Relaxed structures: NbAg3

A uniaxial stress strained NbAg3 along [001]. Positive strain is tensile. The atoms and the rest of the lattice relaxed, so that the only stress is the imposed one.

NbAg3 (P4/nmm), unstable to distortion according to a learned potential, relaxed in r2SCAN+rVV10 (VASP):
{"group": "P4/nmm", "origin": 2, "cell": {"a": 2.826, "c": 17.291}, "sites": [["Ag", "2c", 0.25, 0.25, 0.195], ["Ag", "2c", 0.25, 0.25, 0.4393], ["Ag", "2c", 0.25, 0.25, 0.6827], ["Nb", "2c", 0.25, 0.25, 0.934]]}

NbAg3 (P4/nmm), unstable to distortion according to a learned potential, relaxed in LDA (SIESTA):
{"group": "P4/nmm", "origin": 2, "cell": {"a": 2.779, "c": 16.877}, "sites": [["Ag", "2c", 0.25, 0.25, 0.1952], ["Ag", "2c", 0.25, 0.25, 0.4393], ["Ag", "2c", 0.25, 0.25, 0.6826], ["Nb", "2c", 0.25, 0.25, 0.9333]]}

NbAg3 (P4/nmm), -0.5% uniaxial strain along [001], relaxed in r2SCAN (VASP):
{"group": "P4/nmm", "origin": 2, "cell": {"a": 2.833, "c": 17.321}, "sites": [["Ag", "2c", 0.25, 0.25, 0.1936], ["Ag", "2c", 0.25, 0.25, 0.4391], ["Ag", "2c", 0.25, 0.25, 0.6835], ["Nb", "2c", 0.25, 0.25, 0.9346]]}

NbAg3 (P4/nmm), -0.5% uniaxial strain along [001], relaxed in PBEsol (VASP):
{"group": "P4/nmm", "origin": 2, "cell": {"a": 2.807, "c": 17.024}, "sites": [["Ag", "2c", 0.25, 0.25, 0.194], ["Ag", "2c", 0.25, 0.25, 0.4392], ["Ag", "2c", 0.25, 0.25, 0.6831], ["Nb", "2c", 0.25, 0.25, 0.9339]]}

NbAg3 (P4/nmm), -0.5% uniaxial strain along [001], relaxed in LDA (SIESTA):
{"group": "P4/nmm", "origin": 2, "cell": {"a": 2.784, "c": 16.795}, "sites": [["Ag", "2c", 0.25, 0.25, 0.1954], ["Ag", "2c", 0.25, 0.25, 0.4393], ["Ag", "2c", 0.25, 0.25, 0.6826], ["Nb", "2c", 0.25, 0.25, 0.9332]]}

NbAg3 (P4/nmm), -1% uniaxial strain along [001], relaxed in r2SCAN (VASP):
{"group": "P4/nmm", "origin": 2, "cell": {"a": 2.838, "c": 17.234}, "sites": [["Ag", "2c", 0.25, 0.25, 0.1938], ["Ag", "2c", 0.25, 0.25, 0.4391], ["Ag", "2c", 0.25, 0.25, 0.6834], ["Nb", "2c", 0.25, 0.25, 0.9344]]}

NbAg3 (P4/nmm), -1% uniaxial strain along [001], relaxed in PBEsol (VASP):
{"group": "P4/nmm", "origin": 2, "cell": {"a": 2.812, "c": 16.939}, "sites": [["Ag", "2c", 0.25, 0.25, 0.1943], ["Ag", "2c", 0.25, 0.25, 0.4392], ["Ag", "2c", 0.25, 0.25, 0.683], ["Nb", "2c", 0.25, 0.25, 0.9338]]}

NbAg3 (P4/nmm), -1% uniaxial strain along [001], relaxed in LDA (SIESTA):
{"group": "P4/nmm", "origin": 2, "cell": {"a": 2.788, "c": 16.711}, "sites": [["Ag", "2c", 0.25, 0.25, 0.1956], ["Ag", "2c", 0.25, 0.25, 0.4394], ["Ag", "2c", 0.25, 0.25, 0.6823], ["Nb", "2c", 0.25, 0.25, 0.933]]}

NbAg3 (P4/nmm), -1.5% uniaxial strain along [001], relaxed in r2SCAN (VASP):
{"group": "P4/nmm", "origin": 2, "cell": {"a": 2.843, "c": 17.147}, "sites": [["Ag", "2c", 0.25, 0.25, 0.1941], ["Ag", "2c", 0.25, 0.25, 0.4392], ["Ag", "2c", 0.25, 0.25, 0.6832], ["Nb", "2c", 0.25, 0.25, 0.9343]]}

NbAg3 (P4/nmm), -1.5% uniaxial strain along [001], relaxed in PBEsol (VASP):
{"group": "P4/nmm", "origin": 2, "cell": {"a": 2.817, "c": 16.853}, "sites": [["Ag", "2c", 0.25, 0.25, 0.1945], ["Ag", "2c", 0.25, 0.25, 0.4392], ["Ag", "2c", 0.25, 0.25, 0.6828], ["Nb", "2c", 0.25, 0.25, 0.9336]]}

NbAg3 (P4/nmm), -1.5% uniaxial strain along [001], relaxed in r2SCAN+rVV10 (VASP):
{"group": "P4/nmm", "origin": 2, "cell": {"a": 2.841, "c": 17.031}, "sites": [["Ag", "2c", 0.25, 0.25, 0.1957], ["Ag", "2c", 0.25, 0.25, 0.4395], ["Ag", "2c", 0.25, 0.25, 0.6823], ["Nb", "2c", 0.25, 0.25, 0.9335]]}

NbAg3 (P4/nmm), -1.5% uniaxial strain along [001], relaxed in LDA (SIESTA):
{"group": "P4/nmm", "origin": 2, "cell": {"a": 2.793, "c": 16.626}, "sites": [["Ag", "2c", 0.25, 0.25, 0.1958], ["Ag", "2c", 0.25, 0.25, 0.4395], ["Ag", "2c", 0.25, 0.25, 0.6822], ["Nb", "2c", 0.25, 0.25, 0.9328]]}

NbAg3 (P4/nmm), -1.5% uniaxial strain along [001], other dimensions held, relaxed in r2SCAN (VASP):
{"group": "P4/nmm", "origin": 2, "cell": {"a": 2.829, "c": 17.147}, "sites": [["Ag", "2c", 0.25, 0.25, 0.1941], ["Ag", "2c", 0.25, 0.25, 0.4392], ["Ag", "2c", 0.25, 0.25, 0.6832], ["Nb", "2c", 0.25, 0.25, 0.9342]]}

NbAg3 (P4/nmm), -1.5% uniaxial strain along [001], other dimensions held, relaxed in PBEsol (VASP):
{"group": "P4/nmm", "origin": 2, "cell": {"a": 2.802, "c": 16.853}, "sites": [["Ag", "2c", 0.25, 0.25, 0.1946], ["Ag", "2c", 0.25, 0.25, 0.4392], ["Ag", "2c", 0.25, 0.25, 0.6828], ["Nb", "2c", 0.25, 0.25, 0.9336]]}

NbAg3 (P4/nmm), -1.5% uniaxial strain along [001], other dimensions held, relaxed in LDA (SIESTA):
{"group": "P4/nmm", "origin": 2, "cell": {"a": 2.779, "c": 16.626}, "sites": [["Ag", "2c", 0.25, 0.25, 0.1959], ["Ag", "2c", 0.25, 0.25, 0.4394], ["Ag", "2c", 0.25, 0.25, 0.6822], ["Nb", "2c", 0.25, 0.25, 0.9328]]}
